Relaxed structures: RuPd4AlI2

Sheets with different numbers of (001) layers were taken from layered RuPd4AlI2, stacked as in the bulk. Indices refer to the conventional cell of the ordered crystal (I4/mmm). Each sheet stands free in vacuum, and its atoms and in-plane lattice relaxed.

A sheet of RuPd4AlI2 (I4/mmm), 1 layer, relaxed in PBE+D3(BJ) (VASP):
8
Lattice="3.8944 0 0 0 3.8944 0 0 0 20.6787" pbc="T T F"
I 0 0 6.47
Pd 1.947 0 8.504
Pd 0 1.947 8.504
Ru 0 0 10.339
Al 1.947 1.947 10.339
Pd 1.947 0 12.175
Pd 0 1.947 12.175
I 0 0 14.209

A sheet of RuPd4AlI2 (I4/mmm), 2 layers, relaxed in PBE+D3(BJ) (VASP):
16
Lattice="3.8968 0 0 0 3.8968 0 0 0 30.9933" pbc="T T F"
I 0 0 6.458
Pd 1.948 0 8.49
Pd 0 1.948 8.49
Ru 0 0 10.323
Al 1.948 1.948 10.326
Pd 1.948 0 12.16
Pd 0 1.948 12.16
I 0 0 14.173
I 1.948 1.948 16.821
Pd 1.948 0 18.833
Pd 0 1.948 18.833
Al 0 0 20.667
Ru 1.948 1.948 20.67
Pd 1.948 0 22.503
Pd 0 1.948 22.503
I 1.948 1.948 24.535
